Relaxed structures: LiNbIrAl

The Li and Ir atoms of LiNbIrAl were arranged in different patterns on the sites that they share. All patterns used one cell of 16 atoms with 8 of these sites, and the atoms and the lattice relaxed.

LiNbIrAl (F-43m), relaxed in optPBE-vdW (VASP):
{"group": "F-43m", "cell": {"a": 6.179}, "sites": [["Al", "4c", 0.25, 0.25, 0.25], ["Ir", "4b", 0, 0, 0.5], ["Li", "4a", 0, 0, 0], ["Nb", "4d", 0.25, 0.25, 0.75]]}

LiNbIrAl (P-43m), unstable to distortion according to a learned potential, relaxed in PBEsol (VASP):
{"group": "P-43m", "cell": {"a": 6.097}, "sites": [["Al", "4e", 0.2457, 0.2457, 0.7543], ["Ir", "1b", 0.5, 0.5, 0.5], ["Ir", "3c", 0, 0.5, 0.5], ["Li", "1a", 0, 0, 0], ["Li", "3d", 0, 0, 0.5], ["Nb", "4e", 0.241, 0.241, 0.241]]}

LiNbIrAl (P-43m), unstable to distortion according to a learned potential, relaxed in optPBE-vdW (VASP):
{"group": "P-43m", "cell": {"a": 6.17}, "sites": [["Al", "4e", 0.2453, 0.2453, 0.7547], ["Ir", "1b", 0.5, 0.5, 0.5], ["Ir", "3c", 0, 0.5, 0.5], ["Li", "1a", 0, 0, 0], ["Li", "3d", 0, 0, 0.5], ["Nb", "4e", 0.2409, 0.2409, 0.2409]]}

LiNbIrAl (P4222), relaxed in PBEsol (VASP):
{"group": "P4_222", "cell": {"a": 5.748, "c": 7.092}, "sites": [["Al", "4o", 0.2449, 0.2449, 0.75], ["Ir", "2b", 0.5, 0.5, 0], ["Ir", "2d", 0, 0.5, 0.5], ["Li", "2a", 0, 0, 0], ["Li", "2c", 0, 0.5, 0], ["Nb", "4n", 0.2544, 0.2544, 0.25]]}

LiNbIrAl (P4222), relaxed in optPBE-vdW (VASP):
{"group": "P4_222", "cell": {"a": 5.784, "c": 7.269}, "sites": [["Al", "4o", 0.2439, 0.2439, 0.75], ["Ir", "2b", 0.5, 0.5, 0], ["Ir", "2d", 0, 0.5, 0.5], ["Li", "2a", 0, 0, 0], ["Li", "2c", 0, 0.5, 0], ["Nb", "4n", 0.2548, 0.2548, 0.25]]}

LiNbIrAl (P4/nmm), relaxed in r2SCAN (VASP):
{"group": "P4/nmm", "origin": 2, "cell": {"a": 4.528, "c": 5.853}, "sites": [["Al", "2c", 0.25, 0.25, 0.2397], ["Ir", "2b", 0.25, 0.75, 0.5], ["Li", "2a", 0.25, 0.75, 0], ["Nb", "2c", 0.25, 0.25, 0.7383]]}

LiNbIrAl (P4/nmm), relaxed in PBEsol (VASP):
{"group": "P4/nmm", "origin": 2, "cell": {"a": 4.495, "c": 5.845}, "sites": [["Al", "2c", 0.25, 0.25, 0.2385], ["Ir", "2b", 0.25, 0.75, 0.5], ["Li", "2a", 0.25, 0.75, 0], ["Nb", "2c", 0.25, 0.25, 0.7386]]}

LiNbIrAl (P4/nmm), relaxed in optPBE-vdW (VASP):
{"group": "P4/nmm", "origin": 2, "cell": {"a": 4.588, "c": 5.849}, "sites": [["Al", "2c", 0.25, 0.25, 0.2352], ["Ir", "2b", 0.25, 0.75, 0.5], ["Li", "2a", 0.25, 0.75, 0], ["Nb", "2c", 0.25, 0.25, 0.7347]]}
